Relaxed structures: VRu

In VRu, one V atom in 16 was replaced by Si, Ca or Ir. All runs used one cell of 32 atoms, in which the atoms and the lattice relaxed.

Si substituting for V in VRu (Pm-3m), 1 in 16, relaxed in r2SCAN:
{"group": "Fm-3m", "cell": {"a": 11.925}, "sites": [["Ru", "32f", 0.1209, 0.1209, 0.1209], ["Ru", "32f", 0.1264, 0.1264, 0.3736], ["Si", "4a", 0, 0, 0], ["V", "4b", 0, 0, 0.5], ["V", "8c", 0.25, 0.25, 0.25], ["V", "24d", 0, 0.25, 0.25], ["V", "24e", 0, 0, 0.2548]]}

Si substituting for V in VRu (Pm-3m), 1 in 16, relaxed in PBEsol:
{"group": "Fm-3m", "cell": {"a": 11.867}, "sites": [["Ru", "32f", 0.1208, 0.1208, 0.1208], ["Ru", "32f", 0.1264, 0.1264, 0.3736], ["Si", "4a", 0, 0, 0], ["V", "4b", 0, 0, 0.5], ["V", "8c", 0.25, 0.25, 0.25], ["V", "24d", 0, 0.25, 0.25], ["V", "24e", 0, 0, 0.2557]]}

Si substituting for V in VRu (Pm-3m), 1 in 16, relaxed in r2SCAN+SOC:
{"group": "Fm-3m", "cell": {"a": 11.925}, "sites": [["Ru", "32f", 0.1209, 0.1209, 0.1209], ["Ru", "32f", 0.1264, 0.1264, 0.3736], ["Si", "4a", 0, 0, 0], ["V", "4b", 0, 0, 0.5], ["V", "8c", 0.25, 0.25, 0.25], ["V", "24d", 0, 0.25, 0.25], ["V", "24e", 0, 0, 0.255]]}

Si substituting for V in VRu (Pm-3m), 1 in 16, relaxed in HSE06:
{"group": "Fm-3m", "cell": {"a": 11.863}, "sites": [["Ru", "32f", 0.1206, 0.1206, 0.1206], ["Ru", "32f", 0.1272, 0.1272, 0.3728], ["Si", "4a", 0, 0, 0], ["V", "4b", 0, 0, 0.5], ["V", "8c", 0.25, 0.25, 0.25], ["V", "24d", 0, 0.25, 0.25], ["V", "24e", 0, 0, 0.2561]]}

Ca substituting for V in VRu (Pm-3m), 1 in 16, relaxed in r2SCAN:
{"group": "Fm-3m", "cell": {"a": 12.032}, "sites": [["Ca", "4a", 0, 0, 0], ["Ru", "32f", 0.1226, 0.1226, 0.3774], ["Ru", "32f", 0.1314, 0.1314, 0.1314], ["V", "4b", 0, 0, 0.5], ["V", "8c", 0.25, 0.25, 0.25], ["V", "24d", 0, 0.25, 0.25], ["V", "24e", 0, 0, 0.2518]]}

Ca substituting for V in VRu (Pm-3m), 1 in 16, relaxed in PBEsol:
{"group": "Fm-3m", "cell": {"a": 11.964}, "sites": [["Ca", "4a", 0, 0, 0], ["Ru", "32f", 0.1227, 0.1227, 0.3773], ["Ru", "32f", 0.1309, 0.1309, 0.1309], ["V", "4b", 0, 0, 0.5], ["V", "8c", 0.25, 0.25, 0.25], ["V", "24d", 0, 0.25, 0.25], ["V", "24e", 0, 0, 0.2514]]}

Ca substituting for V in VRu (Pm-3m), 1 in 16, relaxed in r2SCAN+SOC:
{"group": "Fm-3m", "cell": {"a": 12.033}, "sites": [["Ca", "4a", 0, 0, 0], ["Ru", "32f", 0.1225, 0.1225, 0.3775], ["Ru", "32f", 0.1314, 0.1314, 0.1314], ["V", "4b", 0, 0, 0.5], ["V", "8c", 0.25, 0.25, 0.25], ["V", "24d", 0, 0.25, 0.25], ["V", "24e", 0, 0, 0.2516]]}

Ca substituting for V in VRu (Pm-3m), 1 in 16, relaxed in HSE06:
{"group": "Fm-3m", "cell": {"a": 11.991}, "sites": [["Ca", "4a", 0, 0, 0], ["Ru", "32f", 0.121, 0.121, 0.379], ["Ru", "32f", 0.1334, 0.1334, 0.1334], ["V", "4b", 0, 0, 0.5], ["V", "8c", 0.25, 0.25, 0.25], ["V", "24d", 0, 0.25, 0.25], ["V", "24e", 0, 0, 0.248]]}

Ir substituting for V in VRu (Pm-3m), 1 in 16, relaxed in r2SCAN:
{"group": "Fm-3m", "cell": {"a": 11.977}, "sites": [["Ir", "4a", 0, 0, 0], ["Ru", "32f", 0.1213, 0.1213, 0.3787], ["Ru", "32f", 0.1328, 0.1328, 0.1328], ["V", "4b", 0, 0, 0.5], ["V", "8c", 0.25, 0.25, 0.25], ["V", "24d", 0, 0.25, 0.25], ["V", "24e", 0, 0, 0.2353]]}

Ir substituting for V in VRu (Pm-3m), 1 in 16, relaxed in PBEsol:
{"group": "Fm-3m", "cell": {"a": 11.911}, "sites": [["Ir", "4a", 0, 0, 0], ["Ru", "32f", 0.1212, 0.1212, 0.3788], ["Ru", "32f", 0.1323, 0.1323, 0.1323], ["V", "4b", 0, 0, 0.5], ["V", "8c", 0.25, 0.25, 0.25], ["V", "24d", 0, 0.25, 0.25], ["V", "24e", 0, 0, 0.236]]}

Ir substituting for V in VRu (Pm-3m), 1 in 16, relaxed in r2SCAN+SOC:
{"group": "Fm-3m", "cell": {"a": 11.977}, "sites": [["Ir", "4a", 0, 0, 0], ["Ru", "32f", 0.1213, 0.1213, 0.3787], ["Ru", "32f", 0.1327, 0.1327, 0.1327], ["V", "4b", 0, 0, 0.5], ["V", "8c", 0.25, 0.25, 0.25], ["V", "24d", 0, 0.25, 0.25], ["V", "24e", 0, 0, 0.2355]]}

Ir substituting for V in VRu (Pm-3m), 1 in 16, relaxed in HSE06:
{"group": "Fm-3m", "cell": {"a": 11.926}, "sites": [["Ir", "4a", 0, 0, 0], ["Ru", "32f", 0.1221, 0.1221, 0.3779], ["Ru", "32f", 0.1338, 0.1338, 0.1338], ["V", "4b", 0, 0, 0.5], ["V", "8c", 0.25, 0.25, 0.25], ["V", "24d", 0, 0.25, 0.25], ["V", "24e", 0, 0, 0.2331]]}
